Crystal record: LaPd2GaSb (P4/nmm)

This crystal was derived from LaPd2Sb2 (P4/nmm) by making a 1 + 1 superlattice of Sb and Ga (110) planes (on the ordered crystal's own axes).

GPAW relaxed the cell in PBE, with GPAW's PBE PAW data sets, plane waves to 550 eV, Gaussian smearing of 0.1 eV. That geometry also served for r2SCAN (VASP). A copy was also relaxed with the machine-learned potential PET-MAD-S 1.6.

Computing times, on virtual CPUs of a shared server
Method | k-points | One run
PBE (GPAW) | 6×6×3 | 3.4 min on 8 CPUs
r2SCAN (VASP) | 6×6×3 | not given
PET-MAD-S 1.6 | n/a | under 1 s on 1 CPU
One run is the wall time to compute the 10-atom cell from scratch, at fixed geometry with those k-points, plus any analysis of its bands, orbitals and charges, which differs between methods.

The density of states is a broadened average over interpolated bands, and can be 20% or more from the value at the Fermi level itself.

Property | Method and value
Formation energy (eV/atom) | PBE gives −0.900, PET-MAD-S 1.6 gives −0.958
Volume per atom (Å³) | PBE gives 21.48, PET-MAD-S 1.6 gives 21.24
Density of states within 0.4 eV of E_F (states/eV per atom) | PBE gives 0.51, r2SCAN gives 0.46

It has no band gap in PBE.

At 0 K, PET-MAD-S 1.6 finds almost no stiffness against one strain.

The crystal is tetragonal, P4/nmm (No. 129, origin choice 1), with a = 4.536 Å, c = 10.443 Å. Its sites are Pd 2a (0, 0, 0), 2c (0, 1/2, 0.3904); Ga 2b (0, 0, 1/2); Sb 2c (0, 1/2, 0.1412); La 2c (1/2, 0, 0.2498).